Relaxed structures: ZrO2

The outermost plane of Zr on both faces of a (100) film of ZrO2 was replaced by Ti, Sn or Hf. The film has 15 atoms in its cell. They relaxed, at the in-plane lattice that an earlier step gave it.

A (100) film of ZrO2, about 9 Å thick, relaxed in PBE (GPAW):
15
Lattice="3.6109 0 0 0 5.2663 0 0 0 20.2455" pbc="T T F"
O 0 1.403 6.437
O 0 3.891 6.504
Zr 1.805 2.531 6.749
Zr 0 5.213 8.074
O 1.805 1.155 8.273
O 1.805 3.825 8.303
O 0 1.944 10.123
Zr 1.805 2.826 10.123
O 0 4.551 10.123
O 1.805 3.825 11.943
O 1.805 1.155 11.973
Zr 0 5.213 12.171
Zr 1.805 2.531 13.497
O 0 3.891 13.741
O 0 1.403 13.809

A (100) film of ZrO2, about 9 Å thick, with Ti for the outermost Zr, relaxed in PBE (GPAW):
15
Lattice="3.6109 0 0 0 5.2663 0 0 0 20.3718" pbc="T T F"
O 0 1.567 6.647
O 0 3.955 6.597
Ti 1.805 2.519 6.959
Zr 0 5.206 8.129
O 1.805 1.131 8.317
O 1.805 3.749 8.361
O 0 1.868 10.186
Zr 1.805 2.757 10.186
O 0 4.479 10.186
O 1.805 3.749 12.01
O 1.805 1.131 12.055
Zr 0 5.206 12.243
Ti 1.805 2.519 13.413
O 0 1.567 13.725
O 0 3.955 13.775

A (100) film of ZrO2, about 9 Å thick, with Sn for the outermost Zr, relaxed in PBE (GPAW):
15
Lattice="3.6109 0 0 0 5.2663 0 0 0 20.3718" pbc="T T F"
O 0 1.477 6.453
O 0 4.001 6.542
Sn 1.805 2.607 6.728
Zr 0 5.234 8.227
O 1.805 1.084 8.3
O 1.805 3.775 8.402
O 0 1.811 10.186
Zr 1.805 2.739 10.186
O 0 4.455 10.186
O 1.805 3.775 11.969
O 1.805 1.084 12.072
Zr 0 5.234 12.145
Sn 1.805 2.607 13.643
O 0 4.001 13.829
O 0 1.477 13.918

A (100) film of ZrO2, about 9 Å thick, with Hf for the outermost Zr, relaxed in PBE (GPAW) (doubtful):
15
Lattice="3.6109 0 0 0 5.2663 0 0 0 20.3718" pbc="T T F"
O 0 1.396 6.491
O 0 3.874 6.565
Hf 1.805 2.529 6.812
Zr 0 5.212 8.134
O 1.805 1.156 8.335
O 1.805 3.833 8.365
O 0 1.958 10.186
Zr 1.805 2.836 10.186
O 0 4.565 10.186
O 1.805 1.156 12.036
O 1.805 3.833 12.007
Zr 0 5.212 12.238
Hf 1.805 2.529 13.559
O 0 3.874 13.807
O 0 1.396 13.88
